Relaxed structures: Pd4Ni2Ge2Si

In Pd4Ni2Ge2Si, one Pd atom in 16 (site 1 of 3) was replaced by Zn, Ir or Au. All runs used one cell of 36 atoms, in which the atoms and the lattice relaxed.

Pd4Ni2Ge2Si (Amm2), relaxed in PBEsol:
{"group": "Amm2", "cell": {"a": 3.473, "b": 10.864, "c": 6.396}, "sites": [["Ge", "4e", 0.5, 0.1703, 0.5066], ["Ni", "4e", 0.5, 0.1251, 0.8734], ["Pd", "2a", 0, 0, 0.614], ["Pd", "2b", 0.5, 0, 0.2529], ["Pd", "4d", 0, 0.2007, 0.1918], ["Si", "2a", 0, 0, 0.9895]]}

Pd4Ni2Ge2Si (Amm2), relaxed in HSE06:
{"group": "Amm2", "cell": {"a": 3.459, "b": 10.927, "c": 6.427}, "sites": [["Ge", "4d", 0, 0.1703, 0.5068], ["Ni", "4d", 0, 0.1253, 0.8737], ["Pd", "2a", 0, 0, 0.2527], ["Pd", "2b", 0.5, 0, 0.6139], ["Pd", "4e", 0.5, 0.201, 0.192], ["Si", "2b", 0.5, 0, 0.9885]]}

Zn substituting for Pd (site 1 of 3) in Pd4Ni2Ge2Si (Amm2), 1 in 16, relaxed in r2SCAN:
{"group": "Amm2", "cell": {"a": 10.975, "b": 7.006, "c": 12.772}, "sites": [["Ge", "8f", 0.1763, 0.2445, 0.9975], ["Ge", "8f", 0.3292, 0.2435, 0.2468], ["Ni", "8f", 0.121, 0.2405, 0.3156], ["Ni", "8f", 0.3768, 0.2472, 0.0634], ["Pd", "2a", 0, 0, 0.9459], ["Pd", "2b", 0.5, 0, 0.1917], ["Pd", "2b", 0.5, 0, 0.6947], ["Pd", "4c", 0.1945, 0, 0.152], ["Pd", "4c", 0.2046, 0, 0.6604], ["Pd", "4c", 0.2981, 0, 0.4072], ["Pd", "4c", 0.3012, 0, 0.8983], ["Pd", "4d", 0, 0.2295, 0.618], ["Pd", "4e", 0.5, 0.2449, 0.3738], ["Si", "2a", 0, 0, 0.2448], ["Si", "2a", 0, 0, 0.7604], ["Si", "2b", 0.5, 0, 0.0021], ["Si", "2b", 0.5, 0, 0.508], ["Zn", "2a", 0, 0, 0.4398]]}

Zn substituting for Pd (site 1 of 3) in Pd4Ni2Ge2Si (Amm2), 1 in 16, relaxed in PBEsol:
{"group": "Amm2", "cell": {"a": 10.966, "b": 6.916, "c": 12.745}, "sites": [["Ge", "8f", 0.1762, 0.2442, 0.9978], ["Ge", "8f", 0.3294, 0.2428, 0.2473], ["Ni", "8f", 0.1216, 0.2402, 0.3159], ["Ni", "8f", 0.3762, 0.2467, 0.0638], ["Pd", "2a", 0, 0, 0.9461], ["Pd", "2b", 0.5, 0, 0.1917], ["Pd", "2b", 0.5, 0, 0.6953], ["Pd", "4c", 0.1944, 0, 0.1519], ["Pd", "4c", 0.2048, 0, 0.6595], ["Pd", "4c", 0.2982, 0, 0.4073], ["Pd", "4c", 0.3013, 0, 0.8972], ["Pd", "4d", 0, 0.2288, 0.6174], ["Pd", "4e", 0.5, 0.244, 0.3737], ["Si", "2a", 0, 0, 0.2439], ["Si", "2a", 0, 0, 0.7602], ["Si", "2b", 0.5, 0, 0.0017], ["Si", "2b", 0.5, 0, 0.5086], ["Zn", "2a", 0, 0, 0.4394]]}

Zn substituting for Pd (site 1 of 3) in Pd4Ni2Ge2Si (Amm2), 1 in 16, relaxed in HSE06:
{"group": "Amm2", "cell": {"a": 11.055, "b": 6.861, "c": 12.835}, "sites": [["Ge", "8f", 0.1768, 0.2431, 0.9982], ["Ge", "8f", 0.3298, 0.2433, 0.2473], ["Ni", "8f", 0.1215, 0.2401, 0.3158], ["Ni", "8f", 0.3759, 0.2462, 0.0637], ["Pd", "2a", 0, 0, 0.9455], ["Pd", "2b", 0.5, 0, 0.1919], ["Pd", "2b", 0.5, 0, 0.6949], ["Pd", "4c", 0.1947, 0, 0.1526], ["Pd", "4c", 0.2051, 0, 0.659], ["Pd", "4c", 0.2976, 0, 0.4072], ["Pd", "4c", 0.3009, 0, 0.897], ["Pd", "4d", 0, 0.2288, 0.6169], ["Pd", "4e", 0.5, 0.2441, 0.3739], ["Si", "2a", 0, 0, 0.2437], ["Si", "2a", 0, 0, 0.7603], ["Si", "2b", 0.5, 0, 0.0022], ["Si", "2b", 0.5, 0, 0.5091], ["Zn", "2a", 0, 0, 0.4396]]}

Ir substituting for Pd (site 1 of 3) in Pd4Ni2Ge2Si (Amm2), 1 in 16, relaxed in r2SCAN:
{"group": "Amm2", "cell": {"a": 10.719, "b": 7.098, "c": 12.896}, "sites": [["Ge", "8f", 0.1671, 0.2385, 0.4953], ["Ge", "8f", 0.3301, 0.2477, 0.7459], ["Ir", "2a", 0, 0, 0.4385], ["Ni", "8f", 0.1244, 0.249, 0.8123], ["Ni", "8f", 0.3745, 0.2465, 0.5624], ["Pd", "2a", 0, 0, 0.9434], ["Pd", "2b", 0.5, 0, 0.1937], ["Pd", "2b", 0.5, 0, 0.691], ["Pd", "4c", 0.2022, 0, 0.6585], ["Pd", "4c", 0.2031, 0, 0.1536], ["Pd", "4c", 0.2932, 0, 0.9119], ["Pd", "4c", 0.3026, 0, 0.3992], ["Pd", "4d", 0, 0.2497, 0.1255], ["Pd", "4e", 0.5, 0.2417, 0.8744], ["Si", "2a", 0, 0, 0.2555], ["Si", "2a", 0, 0, 0.7566], ["Si", "2b", 0.5, 0, 0.0083], ["Si", "2b", 0.5, 0, 0.5027]]}

Ir substituting for Pd (site 1 of 3) in Pd4Ni2Ge2Si (Amm2), 1 in 16, relaxed in PBEsol:
{"group": "Amm2", "cell": {"a": 10.726, "b": 7.014, "c": 12.831}, "sites": [["Ge", "8f", 0.1675, 0.2402, 0.4959], ["Ge", "8f", 0.3302, 0.2472, 0.7464], ["Ir", "2a", 0, 0, 0.4396], ["Ni", "8f", 0.1249, 0.2488, 0.8127], ["Ni", "8f", 0.3742, 0.2466, 0.5628], ["Pd", "2a", 0, 0, 0.9437], ["Pd", "2b", 0.5, 0, 0.1944], ["Pd", "2b", 0.5, 0, 0.6916], ["Pd", "4c", 0.2015, 0, 0.6568], ["Pd", "4c", 0.2031, 0, 0.1527], ["Pd", "4c", 0.2944, 0, 0.9101], ["Pd", "4c", 0.3019, 0, 0.3988], ["Pd", "4d", 0, 0.2488, 0.1254], ["Pd", "4e", 0.5, 0.2426, 0.8744], ["Si", "2a", 0, 0, 0.2556], ["Si", "2a", 0, 0, 0.7561], ["Si", "2b", 0.5, 0, 0.0083], ["Si", "2b", 0.5, 0, 0.5026]]}

Ir substituting for Pd (site 1 of 3) in Pd4Ni2Ge2Si (Amm2), 1 in 16, relaxed in HSE06:
{"group": "Amm2", "cell": {"a": 10.792, "b": 6.97, "c": 12.912}, "sites": [["Ge", "8f", 0.1669, 0.239, 0.4958], ["Ge", "8f", 0.3301, 0.2469, 0.7463], ["Ir", "2a", 0, 0, 0.4396], ["Ni", "8f", 0.1254, 0.2486, 0.8126], ["Ni", "8f", 0.3737, 0.2459, 0.5625], ["Pd", "2a", 0, 0, 0.9436], ["Pd", "2b", 0.5, 0, 0.1939], ["Pd", "2b", 0.5, 0, 0.6914], ["Pd", "4c", 0.2015, 0, 0.6573], ["Pd", "4c", 0.2036, 0, 0.1529], ["Pd", "4c", 0.2939, 0, 0.9106], ["Pd", "4c", 0.302, 0, 0.3987], ["Pd", "4d", 0, 0.2482, 0.1255], ["Pd", "4e", 0.5, 0.242, 0.874], ["Si", "2a", 0, 0, 0.2571], ["Si", "2a", 0, 0, 0.7567], ["Si", "2b", 0.5, 0, 0.0087], ["Si", "2b", 0.5, 0, 0.5027]]}

Au substituting for Pd (site 1 of 3) in Pd4Ni2Ge2Si (Amm2), 1 in 16, relaxed in r2SCAN:
{"group": "Amm2", "cell": {"a": 10.946, "b": 7.048, "c": 12.797}, "sites": [["Au", "2a", 0, 0, 0.4413], ["Ge", "8f", 0.1749, 0.244, 0.9973], ["Ge", "8f", 0.3297, 0.2468, 0.2467], ["Ni", "8f", 0.1242, 0.2481, 0.3133], ["Ni", "8f", 0.3767, 0.2484, 0.0636], ["Pd", "2a", 0, 0, 0.9436], ["Pd", "2b", 0.5, 0, 0.1925], ["Pd", "2b", 0.5, 0, 0.6939], ["Pd", "4c", 0.1983, 0, 0.1546], ["Pd", "4c", 0.2031, 0, 0.6574], ["Pd", "4c", 0.2999, 0, 0.4068], ["Pd", "4c", 0.3017, 0, 0.9007], ["Pd", "4d", 0, 0.2422, 0.6214], ["Pd", "4e", 0.5, 0.2474, 0.374], ["Si", "2a", 0, 0, 0.2478], ["Si", "2a", 0, 0, 0.757], ["Si", "2b", 0.5, 0, 0.0039], ["Si", "2b", 0.5, 0, 0.5069]]}

Au substituting for Pd (site 1 of 3) in Pd4Ni2Ge2Si (Amm2), 1 in 16, relaxed in PBEsol:
{"group": "Amm2", "cell": {"a": 10.926, "b": 6.967, "c": 12.757}, "sites": [["Au", "2a", 0, 0, 0.4415], ["Ge", "8f", 0.1748, 0.2435, 0.9976], ["Ge", "8f", 0.33, 0.2464, 0.2471], ["Ni", "8f", 0.1248, 0.2481, 0.3136], ["Ni", "8f", 0.3761, 0.2481, 0.0639], ["Pd", "2a", 0, 0, 0.944], ["Pd", "2b", 0.5, 0, 0.1927], ["Pd", "2b", 0.5, 0, 0.6947], ["Pd", "4c", 0.1983, 0, 0.1541], ["Pd", "4c", 0.2032, 0, 0.6562], ["Pd", "4c", 0.2995, 0, 0.4064], ["Pd", "4c", 0.3019, 0, 0.8996], ["Pd", "4d", 0, 0.242, 0.6212], ["Pd", "4e", 0.5, 0.2466, 0.374], ["Si", "2a", 0, 0, 0.2478], ["Si", "2a", 0, 0, 0.7568], ["Si", "2b", 0.5, 0, 0.0036], ["Si", "2b", 0.5, 0, 0.5073]]}

Au substituting for Pd (site 1 of 3) in Pd4Ni2Ge2Si (Amm2), 1 in 16, relaxed in HSE06:
{"group": "Amm2", "cell": {"a": 11.015, "b": 6.917, "c": 12.837}, "sites": [["Au", "2a", 0, 0, 0.4413], ["Ge", "8f", 0.1749, 0.2438, 0.9978], ["Ge", "8f", 0.3301, 0.2468, 0.247], ["Ni", "8f", 0.1251, 0.248, 0.3136], ["Ni", "8f", 0.3758, 0.248, 0.0638], ["Pd", "2a", 0, 0, 0.9439], ["Pd", "2b", 0.5, 0, 0.1928], ["Pd", "2b", 0.5, 0, 0.6941], ["Pd", "4c", 0.1984, 0, 0.154], ["Pd", "4c", 0.2033, 0, 0.656], ["Pd", "4c", 0.2994, 0, 0.4059], ["Pd", "4c", 0.3013, 0, 0.9001], ["Pd", "4d", 0, 0.2418, 0.6212], ["Pd", "4e", 0.5, 0.2472, 0.374], ["Si", "2a", 0, 0, 0.2477], ["Si", "2a", 0, 0, 0.7576], ["Si", "2b", 0.5, 0, 0.0043], ["Si", "2b", 0.5, 0, 0.5074]]}
